Relaxed structures: AlB3Sb3As

In AlB3Sb3As, a fraction x of the B atoms was replaced by Ga. Every composition used one cell of 8 atoms with 3 of these sites, and the atoms and the lattice relaxed.

AlB3Sb3As (Pm), relaxed in r2SCAN+SOC:
{"group": "Pm", "cell": {"a": 6.274, "b": 3.74, "c": 6.636, "beta": 90.17}, "sites": [["Al", "1b", 0.5016, 0.5, 0.6451], ["As", "1b", 0.6387, 0.5, 0.3087], ["B", "1a", 0.0017, 0, 0.8427], ["B", "1a", 0.5119, 0, 0.1806], ["B", "1b", 0.9816, 0.5, 0.3249], ["Sb", "1a", 0.1312, 0, 0.1702], ["Sb", "1a", 0.6418, 0, 0.8662], ["Sb", "1b", 0.0914, 0.5, 0.6616]]}

AlB3Sb3As (Pm), relaxed in HSE06:
{"group": "Pm", "cell": {"a": 6.247, "b": 3.724, "c": 6.615, "beta": 90.2}, "sites": [["Al", "1b", 0.5014, 0.5, 0.6457], ["As", "1b", 0.639, 0.5, 0.3084], ["B", "1a", 0.0022, 0, 0.8424], ["B", "1a", 0.5116, 0, 0.1808], ["B", "1b", 0.9822, 0.5, 0.3245], ["Sb", "1a", 0.1316, 0, 0.1698], ["Sb", "1a", 0.6421, 0, 0.8669], ["Sb", "1b", 0.09, 0.5, 0.6614]]}

AlGaB2Sb3As (Pm), relaxed in PBEsol:
{"group": "Pm", "cell": {"a": 6.584, "b": 3.89, "c": 6.752, "beta": 90.06}, "sites": [["Al", "1b", 0.5013, 0.5, 0.6471], ["As", "1b", 0.6591, 0.5, 0.33], ["B", "1a", 0.0023, 0, 0.8351], ["B", "1b", 0.9789, 0.5, 0.3334], ["Ga", "1a", 0.5029, 0, 0.1828], ["Sb", "1a", 0.0989, 0, 0.1711], ["Sb", "1a", 0.6567, 0, 0.8366], ["Sb", "1b", 0.0999, 0.5, 0.6638]]}

AlGaB2Sb3As (Pm), relaxed in r2SCAN+SOC:
{"group": "Pm", "cell": {"a": 6.604, "b": 3.915, "c": 6.792, "beta": 90.05}, "sites": [["Al", "1b", 0.5028, 0.5, 0.648], ["As", "1b", 0.657, 0.5, 0.3307], ["B", "1a", 0.0016, 0, 0.8348], ["B", "1b", 0.9779, 0.5, 0.3335], ["Ga", "1a", 0.5042, 0, 0.1821], ["Sb", "1a", 0.0996, 0, 0.1709], ["Sb", "1a", 0.6554, 0, 0.8361], ["Sb", "1b", 0.1016, 0.5, 0.6638]]}

AlGaB2Sb3As (Pm), relaxed in HSE06:
{"group": "Pm", "cell": {"a": 6.592, "b": 3.904, "c": 6.771, "beta": 90.06}, "sites": [["Al", "1b", 0.5023, 0.5, 0.648], ["As", "1b", 0.6582, 0.5, 0.3307], ["B", "1a", 0.0018, 0, 0.8348], ["B", "1b", 0.9788, 0.5, 0.3337], ["Ga", "1a", 0.5036, 0, 0.1821], ["Sb", "1a", 0.0984, 0, 0.171], ["Sb", "1a", 0.6563, 0, 0.8356], ["Sb", "1b", 0.1007, 0.5, 0.664]]}

AlGa2BSb3As (Pm), relaxed in PBEsol:
{"group": "Pm", "cell": {"a": 6.696, "b": 4.045, "c": 7.143, "beta": 90.13}, "sites": [["Al", "1b", 0.5084, 0.5, 0.3581], ["As", "1b", 0.6655, 0.5, 0.6669], ["B", "1b", 0.9815, 0.5, 0.6687], ["Ga", "1a", 0.003, 0, 0.1676], ["Ga", "1a", 0.508, 0, 0.8034], ["Sb", "1a", 0.1057, 0, 0.8063], ["Sb", "1a", 0.6134, 0, 0.1552], ["Sb", "1b", 0.1145, 0.5, 0.3737]]}

AlGa2BSb3As (Pm), relaxed in HSE06:
{"group": "Pm", "cell": {"a": 6.724, "b": 4.062, "c": 7.156, "beta": 90.11}, "sites": [["Al", "1b", 0.5076, 0.5, 0.3574], ["As", "1b", 0.6649, 0.5, 0.6661], ["B", "1b", 0.9815, 0.5, 0.6676], ["Ga", "1a", 0.0026, 0, 0.1679], ["Ga", "1a", 0.5088, 0, 0.8052], ["Sb", "1a", 0.1059, 0, 0.8061], ["Sb", "1a", 0.614, 0, 0.1575], ["Sb", "1b", 0.1148, 0.5, 0.3722]]}

AlGa3Sb3As (Pm), relaxed in PBEsol:
{"group": "Pm", "cell": {"a": 6.979, "b": 4.236, "c": 7.337, "beta": 90.0}, "sites": [["Al", "1b", 0.5089, 0.5, 0.6506], ["As", "1b", 0.6233, 0.5, 0.3307], ["Ga", "1a", 0.0054, 0, 0.8348], ["Ga", "1a", 0.5054, 0, 0.1802], ["Ga", "1b", 0.9785, 0.5, 0.3334], ["Sb", "1a", 0.1233, 0, 0.173], ["Sb", "1a", 0.6277, 0, 0.8359], ["Sb", "1b", 0.1273, 0.5, 0.6616]]}

AlGa3Sb3As (Pm), relaxed in r2SCAN+SOC:
{"group": "Pm", "cell": {"a": 7.006, "b": 4.249, "c": 7.357, "beta": 90.01}, "sites": [["Al", "1b", 0.5085, 0.5, 0.3493], ["As", "1b", 0.6237, 0.5, 0.6685], ["Ga", "1a", 0.0049, 0, 0.1655], ["Ga", "1a", 0.5055, 0, 0.82], ["Ga", "1b", 0.9788, 0.5, 0.6665], ["Sb", "1a", 0.1232, 0, 0.8274], ["Sb", "1a", 0.6278, 0, 0.1647], ["Sb", "1b", 0.1276, 0.5, 0.3382]]}

AlGa3Sb3As (Pm), relaxed in HSE06:
{"group": "Pm", "cell": {"a": 7.005, "b": 4.254, "c": 7.366, "beta": 90.01}, "sites": [["Al", "1b", 0.5085, 0.5, 0.3488], ["As", "1b", 0.6234, 0.5, 0.6682], ["Ga", "1a", 0.0052, 0, 0.1657], ["Ga", "1a", 0.5055, 0, 0.8202], ["Ga", "1b", 0.9792, 0.5, 0.6664], ["Sb", "1a", 0.123, 0, 0.8275], ["Sb", "1a", 0.6275, 0, 0.165], ["Sb", "1b", 0.1278, 0.5, 0.3382]]}
